Relaxed structures: Ba6O5F

Films of Ba6O5F with (010) faces were cut to different thicknesses. Each has the bulk's composition, and bare surfaces. Indices refer to the conventional cell of the ordered crystal (C2/m). On the cubic axes of the simpler crystal in which O and F aren't told apart, (010) is of the type {110}. The in-plane lattice was held at the bulk's, and all atoms relaxed.

Ba6O5F (C2/m), relaxed in r2SCAN+D3(BJ):
{"group": "C2/m", "cell": {"a": 6.754, "b": 11.704, "c": 6.755, "beta": 109.58}, "sites": [["Ba", "4i", 0.2416, 0, 0.759], ["Ba", "8j", 0.2435, 0.1722, 0.2469], ["F", "2d", 0, 0.5, 0.5], ["O", "2a", 0, 0, 0], ["O", "4g", 0, 0.331, 0], ["O", "4h", 0, 0.166, 0.5]]}

The (010) surface of Ba6O5F (C2/m), 5.8 Å film, relaxed in r2SCAN:
12
Lattice="6.7815 0.0018 0 -2.2748 6.3876 0 0 0 17.005" pbc="T T F"
Ba 4.339 1.82 6.478
Ba 0.167 4.57 6.478
O 0 0 6.763
O 2.253 3.195 6.758
F 3.391 0.001 8.503
Ba 1.017 1.503 8.503
O -1.137 3.194 8.503
Ba 3.49 4.887 8.503
O 0 0 10.242
O 2.253 3.195 10.247
Ba 4.339 1.82 10.527
Ba 0.167 4.57 10.527

The (010) surface of Ba6O5F (C2/m), 5.8 Å film, relaxed in PBEsol:
12
Lattice="6.712 0.0009 0 -2.2524 6.3228 0 0 0 17.005" pbc="T T F"
Ba 4.31 1.79 6.503
Ba 0.15 4.534 6.503
O 0 0 6.776
O 2.23 3.162 6.771
F 3.356 0 8.503
Ba 1.014 1.494 8.503
O -1.126 3.161 8.503
Ba 3.446 4.829 8.503
O 0 0 10.229
O 2.23 3.162 10.234
Ba 4.31 1.79 10.502
Ba 0.15 4.534 10.502

The (010) surface of Ba6O5F (C2/m), 5.8 Å film, relaxed in r2SCAN+D3(BJ):
12
Lattice="6.7555 0.0021 0 -2.2658 6.3634 0 0 0 17.005" pbc="T T F"
Ba 4.343 1.797 6.474
Ba 0.147 4.569 6.474
O 0 0 6.757
O 2.245 3.183 6.757
F 3.378 0.001 8.503
Ba 1.02 1.508 8.503
O -1.133 3.182 8.503
Ba 3.469 4.858 8.503
O 0 0 10.248
O 2.245 3.183 10.248
Ba 4.343 1.797 10.531
Ba 0.147 4.569 10.531

The (010) surface of Ba6O5F (C2/m), 11.6 Å film, relaxed in r2SCAN:
24
Lattice="6.7815 0.0018 0 -2.2748 6.3876 0 0 0 22.818" pbc="T T F"
Ba 4.55 1.661 6.28
Ba -0.044 4.728 6.28
O 0 0 6.901
O 2.253 3.195 6.908
O -1.137 3.194 7.997
F 3.391 0.001 8.266
Ba 1.045 1.647 8.382
Ba 3.462 4.742 8.382
Ba 4.514 1.623 10.442
Ba -0.007 4.766 10.442
O 0 0 10.718
O 2.253 3.195 10.737
O 3.391 0.001 12.081
O -1.137 3.194 12.1
Ba 1.13 1.572 12.376
Ba 3.377 4.817 12.376
Ba 4.599 1.548 14.436
Ba -0.093 4.841 14.436
F 2.253 3.195 14.552
O 0 0 14.821
O 3.391 0.001 15.91
O -1.137 3.194 15.917
Ba 1.094 1.534 16.538
Ba 3.413 4.855 16.538

The (010) surface of Ba6O5F (C2/m), 11.6 Å film, relaxed in PBEsol:
24
Lattice="6.712 0.0009 0 -2.2524 6.3228 0 0 0 22.818" pbc="T T F"
Ba 4.491 1.637 6.353
Ba -0.032 4.687 6.353
O 0 0 6.926
O 2.23 3.162 6.928
O -1.126 3.161 7.982
F 3.356 0 8.217
Ba 1.033 1.63 8.41
Ba 3.427 4.694 8.41
Ba 4.468 1.604 10.474
Ba -0.009 4.72 10.474
O 0 0 10.708
O 2.23 3.162 10.728
O 3.356 0 12.09
O -1.126 3.161 12.11
Ba 1.117 1.558 12.344
Ba 3.342 4.766 12.344
Ba 4.553 1.532 14.408
Ba -0.093 4.792 14.408
F 2.23 3.162 14.601
O 0 0 14.836
O 3.356 0 15.89
O -1.126 3.161 15.892
Ba 1.095 1.525 16.465
Ba 3.365 4.798 16.465

The (010) surface of Ba6O5F (C2/m), 11.6 Å film, relaxed in r2SCAN+D3(BJ):
24
Lattice="6.7555 0.0021 0 -2.2658 6.3634 0 0 0 22.818" pbc="T T F"
Ba 4.53 1.655 6.292
Ba -0.04 4.71 6.292
O 0 0 6.911
O 2.245 3.183 6.917
O -1.133 3.182 8.016
F 3.378 0.001 8.269
Ba 1.042 1.64 8.401
Ba 3.448 4.726 8.401
Ba 4.497 1.619 10.438
Ba -0.007 4.747 10.438
O 0 0 10.715
O 2.245 3.183 10.735
O 3.378 0.001 12.083
O -1.133 3.182 12.103
Ba 1.125 1.565 12.38
Ba 3.364 4.801 12.38
Ba 4.581 1.544 14.417
Ba -0.091 4.821 14.417
F 2.245 3.183 14.549
O 0 0 14.802
O 3.378 0.001 15.901
O -1.133 3.182 15.907
Ba 1.092 1.529 16.526
Ba 3.397 4.837 16.526

The (010) surface of Ba6O5F (C2/m), 17.4 Å film, relaxed in r2SCAN:
36
Lattice="6.7815 0.0018 0 -2.2748 6.3876 0 0 0 28.631" pbc="T T F"
Ba 4.56 1.655 6.294
Ba -0.053 4.735 6.294
O 0 0 6.817
O 2.253 3.195 6.825
O -1.137 3.194 8.017
F 3.391 0.001 8.268
Ba 1.057 1.644 8.347
Ba 3.449 4.745 8.347
Ba 4.51 1.63 10.446
Ba -0.004 4.759 10.446
O 0 0 10.55
O 2.253 3.195 10.538
O 3.391 0.001 12.271
Ba 1.118 1.563 12.294
O -1.137 3.194 12.272
Ba 3.389 4.827 12.294
O 0 0 14.315
Ba 4.611 1.536 14.315
F 2.253 3.195 14.315
Ba -0.104 4.854 14.315
Ba 1.118 1.563 16.337
Ba 3.389 4.827 16.337
O 3.391 0.001 16.36
O -1.137 3.194 16.359
O 0 0 18.081
O 2.253 3.195 18.093
Ba 4.51 1.63 18.185
Ba -0.004 4.759 18.185
Ba 1.057 1.644 20.284
Ba 3.449 4.745 20.284
F 3.391 0.001 20.363
O -1.137 3.194 20.614
O 0 0 21.814
O 2.253 3.195 21.806
Ba 4.56 1.655 22.337
Ba -0.053 4.735 22.337

The (010) surface of Ba6O5F (C2/m), 17.4 Å film, relaxed in PBEsol:
36
Lattice="6.712 0.0009 0 -2.2524 6.3228 0 0 0 28.631" pbc="T T F"
Ba 4.506 1.626 6.388
Ba -0.046 4.698 6.388
O 0 0 6.881
O 2.23 3.162 6.888
O -1.126 3.161 8.025
F 3.356 0 8.25
Ba 1.041 1.632 8.414
Ba 3.418 4.692 8.414
Ba 4.461 1.609 10.507
Ba -0.002 4.714 10.507
O 0 0 10.582
O 2.23 3.162 10.564
O 3.356 0 12.28
Ba 1.105 1.548 12.32
O -1.126 3.161 12.283
Ba 3.355 4.775 12.32
O 0 0 14.315
Ba 4.562 1.52 14.315
F 2.23 3.162 14.315
Ba -0.102 4.804 14.315
Ba 1.105 1.548 16.311
O -1.126 3.161 16.348
Ba 3.355 4.775 16.311
O 3.356 0 16.351
O 0 0 18.049
Ba 4.461 1.609 18.124
O 2.23 3.162 18.067
Ba -0.002 4.714 18.124
Ba 1.041 1.632 20.217
Ba 3.418 4.692 20.217
F 3.356 0 20.381
O -1.126 3.161 20.606
O 2.23 3.162 21.743
O 0 0 21.75
Ba 4.506 1.626 22.243
Ba -0.046 4.698 22.243

The (010) surface of Ba6O5F (C2/m), 17.4 Å film, relaxed in r2SCAN+D3(BJ):
36
Lattice="6.7555 0.0021 0 -2.2658 6.3634 0 0 0 28.631" pbc="T T F"
Ba 4.54 1.646 6.314
Ba -0.051 4.719 6.314
O 0 0 6.835
O 2.245 3.183 6.842
O -1.133 3.182 8.044
F 3.378 0.001 8.277
Ba 1.054 1.637 8.375
Ba 3.436 4.728 8.375
Ba 4.494 1.624 10.457
O 2.245 3.183 10.546
Ba -0.004 4.741 10.457
O 0 0 10.558
O 3.378 0.001 12.28
Ba 1.114 1.557 12.307
O -1.133 3.182 12.28
Ba 3.376 4.808 12.307
O 0 0 14.315
Ba 4.589 1.533 14.315
F 2.245 3.183 14.315
Ba -0.099 4.833 14.315
Ba 1.114 1.557 16.324
Ba 3.376 4.808 16.324
O 3.378 0.001 16.351
O -1.133 3.182 16.351
O 0 0 18.073
O 2.245 3.183 18.085
Ba 4.494 1.624 18.174
Ba -0.004 4.741 18.174
Ba 1.054 1.637 20.256
Ba 3.436 4.728 20.256
F 3.378 0.001 20.354
O -1.133 3.182 20.587
O 0 0 21.796
O 2.245 3.183 21.789
Ba 4.54 1.646 22.317
Ba -0.051 4.719 22.317
